Relaxed structures: TaGe

Films of TaGe with (001) faces were cut to different thicknesses. Each has the bulk's composition, and bare surfaces. The in-plane lattice was held at the bulk's, and all atoms relaxed.

The (001) surface of TaGe (P213), 5.1 Å film, relaxed in r2SCAN:
8
Lattice="5.1082 0 0 0 5.1082 0 0 0 16.6618" pbc="T T F"
Ge 2.165 3.425 6.521
Ta 3.012 0.889 6.788
Ge 0.399 0.518 7.429
Ta 4.64 3.115 7.66
Ta 2.086 1.994 9.001
Ge 2.953 4.59 9.232
Ta 0.458 4.219 9.874
Ge 4.719 1.684 10.141

The (001) surface of TaGe (P213), 5.1 Å film, relaxed in PBEsol:
8
Lattice="5.0835 0 0 0 5.0835 0 0 0 16.6618" pbc="T T F"
Ge 2.134 3.427 6.543
Ta 3.01 0.893 6.79
Ge 0.409 0.51 7.439
Ta 4.613 3.094 7.668
Ta 2.072 1.99 8.994
Ge 2.951 4.573 9.222
Ta 0.469 4.191 9.872
Ge 4.676 1.656 10.118

The (001) surface of TaGe (P213), 7.6 Å film, relaxed in r2SCAN:
12
Lattice="5.1082 0 0 0 5.1082 0 0 0 19.2033" pbc="T T F"
Ge 2.152 3.261 6.435
Ta 3.032 0.753 6.732
Ge 0.382 0.398 7.475
Ta 4.561 3.014 7.605
Ta 2.006 1.909 8.987
Ge 3.038 4.493 9.163
Ge 4.624 1.939 10.04
Ta 0.548 4.463 10.216
Ta 3.101 0.46 11.599
Ge 2.172 2.953 11.729
Ta 4.631 3.307 12.472
Ge 0.402 0.707 12.769

The (001) surface of TaGe (P213), 7.6 Å film, relaxed in PBEsol:
12
Lattice="5.0835 0 0 0 5.0835 0 0 0 19.2033" pbc="T T F"
Ge 2.073 3.279 6.53
Ta 3.027 0.767 6.746
Ge 0.393 0.384 7.48
Ta 4.533 2.984 7.605
Ta 1.998 1.885 9.004
Ge 3.029 4.462 9.161
Ge 4.597 1.921 10.042
Ta 0.544 4.427 10.199
Ta 3.092 0.443 11.598
Ge 2.149 2.926 11.724
Ta 4.599 3.309 12.457
Ge 0.469 0.737 12.673

The (001) surface of TaGe (P213), 10.2 Å film, relaxed in r2SCAN:
16
Lattice="5.1082 0 0 0 5.1082 0 0 0 21.7449" pbc="T T F"
Ge 2.156 3.353 6.449
Ta 3.035 0.855 6.747
Ge 0.395 0.486 7.454
Ta 4.588 3.105 7.613
Ta 2.001 1.963 9.002
Ge 3.064 4.566 9.162
Ge 4.629 2.038 10.079
Ta 0.564 4.546 10.131
Ta 3.118 0.563 11.614
Ge 2.074 3.07 11.666
Ge 0.51 0.543 12.583
Ta 4.556 3.145 12.742
Ta 2.034 2.003 14.132
Ge 2.949 4.622 14.291
Ta 0.481 4.253 14.998
Ge 4.711 1.755 15.296

The (001) surface of TaGe (P213), 10.2 Å film, relaxed in PBEsol:
16
Lattice="5.0835 0 0 0 5.0835 0 0 0 21.7449" pbc="T T F"
Ge 2.111 3.367 6.522
Ta 3.03 0.865 6.767
Ge 0.407 0.477 7.467
Ta 4.567 3.079 7.627
Ta 1.997 1.951 9.022
Ge 3.054 4.544 9.166
Ge 4.609 2.024 10.086
Ta 0.56 4.524 10.129
Ta 3.101 0.56 11.616
Ge 2.067 3.06 11.658
Ge 0.512 0.539 12.579
Ta 4.539 3.133 12.723
Ta 2.025 2.004 14.118
Ge 2.948 4.607 14.277
Ta 0.488 4.218 14.977
Ge 4.653 1.716 15.223

The (001) surface of TaGe (P213), 12.7 Å film, relaxed in r2SCAN:
20
Lattice="5.1082 0 0 0 5.1082 0 0 0 24.2864" pbc="T T F"
Ge 2.135 3.296 6.443
Ta 3.028 0.784 6.724
Ge 0.381 0.429 7.446
Ta 4.563 3.046 7.6
Ta 1.985 1.911 8.978
Ge 3.041 4.521 9.148
Ge 4.613 2.01 10.065
Ta 0.539 4.517 10.143
Ta 3.135 0.519 11.596
Ge 2.045 3.013 11.649
Ge 0.509 0.459 12.637
Ta 4.527 3.073 12.69
Ta 2.015 1.963 14.144
Ge 3.049 4.565 14.221
Ge 4.622 1.967 15.139
Ta 0.569 4.465 15.309
Ta 3.099 0.491 16.686
Ge 2.173 2.983 16.84
Ta 4.635 3.338 17.563
Ge 0.419 0.741 17.843

The (001) surface of TaGe (P213), 12.7 Å film, relaxed in PBEsol:
20
Lattice="5.0835 0 0 0 5.0835 0 0 0 24.2864" pbc="T T F"
Ge 2.084 3.308 6.528
Ta 3.023 0.794 6.751
Ge 0.391 0.419 7.468
Ta 4.54 3.019 7.622
Ta 1.982 1.898 9.004
Ge 3.031 4.497 9.161
Ge 4.593 1.994 10.08
Ta 0.536 4.492 10.148
Ta 3.117 0.511 11.604
Ge 2.034 2.996 11.653
Ge 0.508 0.455 12.634
Ta 4.508 3.053 12.682
Ta 2.006 1.951 14.139
Ge 3.033 4.536 14.206
Ge 4.594 1.955 15.126
Ta 0.56 4.439 15.282
Ta 3.085 0.477 16.665
Ge 2.15 2.961 16.818
Ta 4.602 3.335 17.535
Ge 0.457 0.766 17.758
